Relaxed structures: TiSnTeSSe2

Biaxial strain was applied to a sheet of TiSnTeSSe2 in its plane. Positive strain is tensile. Only the atoms relaxed in the strained cells.

A sheet of TiSnTeSSe2, +0.5% biaxial strain in its plane, relaxed in PBE (VASP):
12
Lattice="3.7928 6.7195 0 -7.5163 -0.0394 0 0 0 16.2544" pbc="T T F"
Te -5.654 1.234 6.338
Se 0.037 4.085 6.541
Se -3.716 4.527 6.688
S -1.828 1.184 6.792
Sn 0.055 6.455 7.913
Ti -2.033 3.246 8.038
Ti -5.421 3.407 8.134
Sn 0.018 0.198 8.374
S -3.82 2.216 9.312
Se -1.822 5.377 9.628
Se 1.871 5.543 9.682
Te -0.028 2.609 9.985

A sheet of TiSnTeSSe2, +1% biaxial strain in its plane, relaxed in PBE (VASP):
12
Lattice="3.8117 6.7529 0 -7.5537 -0.0396 0 0 0 16.2544" pbc="T T F"
Te -5.688 1.234 6.359
Se 0.04 4.102 6.537
Se -3.732 4.544 6.693
S -1.833 1.191 6.808
Sn 0.056 6.46 7.883
Ti -2.056 3.261 8.045
Ti -5.436 3.429 8.128
Sn 0.014 0.208 8.397
S -3.837 2.247 9.308
Se -1.823 5.409 9.613
Se 1.868 5.572 9.67
Te -0.026 2.623 9.983

A sheet of TiSnTeSSe2, +2% biaxial strain in its plane, relaxed in PBE (VASP):
12
Lattice="3.8494 6.8198 0 -7.6285 -0.04 0 0 0 16.2544" pbc="T T F"
Te -5.749 1.235 6.404
Se 0.049 4.139 6.525
Se -3.761 4.561 6.686
S -1.857 1.203 6.845
Sn 0.053 6.467 7.831
Ti -2.099 3.287 8.061
Ti -5.464 3.476 8.115
Sn 0.007 0.227 8.432
S -3.87 2.343 9.328
Se -1.828 5.469 9.583
Se 1.863 5.627 9.641
Te -0.02 2.645 9.974
